PbPtO4 (P2/m)

PbPtO4 was modelled from SnPtO4 (P2/m) by replacing Sn by Pb.

Method
The geometry is from PBEsol (Quantum ESPRESSO, 60 Ry cutoff) under symmetry constraints. Values from the machine-learned potential MACE-MPA-0, r2SCAN (GPAW) and r2SCAN-L (VASP) follow a separate relaxation.

Computing times, on virtual CPUs of a shared Intel Xeon server
Method | k-points | One run
PBEsol (Quantum ESPRESSO) | 8×11×8 | 1.9 min on 6 CPUs
r2SCAN (GPAW) | 8×11×8 | not given
r2SCAN-L (VASP) | 8×11×8 | not given
HSE06 (VASP) | 8×10×8 | not given
MACE-MPA-0 | n/a | under 1 s on 1 CPU
One run is the wall time to compute the 6-atom cell from scratch, at fixed geometry with those k-points, plus any analysis of its bands, orbitals and charges, which differs between methods. HSE06 (VASP) takes its exact exchange from every second k-point along each axis.

Spin-orbit coupling is left out of the properties listed below, though the crystal holds Pb and Pt. r2SCAN-L is an orbital-free form of r2SCAN, which takes the density's Laplacian in place of the kinetic energy density. The density of states is a broadened average over interpolated bands, and can be 20% or more from the value at the Fermi level itself.

Structure
Monoclinic, P2/m (No. 10), with a = 4.754 Å, b = 3.263 Å, c = 4.759 Å, β = 91.6°
O 2m (0.243, 0, 0.343), 2n (0.780, 1/2, 0.122)
Pb 1h (1/2, 1/2, 1/2)
Pt 1a (0, 0, 0)

Stability
At 0 K, PBEsol finds no imaginary vibration at the zone centre.

Properties
Band gap (eV): PBEsol gives 0.00, r2SCAN gives 0.43
Formation energy (eV/atom): PBEsol gives −0.732, MACE-MPA-0 gives −0.791
Volume per atom (Å³): PBEsol gives 12.30, MACE-MPA-0 gives 13.18, r2SCAN gives 12.31, r2SCAN-L gives 12.59
Bulk modulus (GPa): PBEsol gives 143, MACE-MPA-0 gives 87
Density of states at E_F (states/eV per atom): PBEsol gives 0.05
Shear modulus (GPa): PBEsol gives 60, MACE-MPA-0 gives 53
Debye temperature from elasticity (K): PBEsol gives 346, MACE-MPA-0 gives 326
Highest phonon at Γ (cm⁻¹): PBEsol gives 649, MACE-MPA-0 gives 571

It has no band gap in PBEsol, and the states at the Fermi level are mainly O p and Pt d. Local-orbital AM05 in the program SIESTA has no result, as its relaxation didn't settle in 14 steps.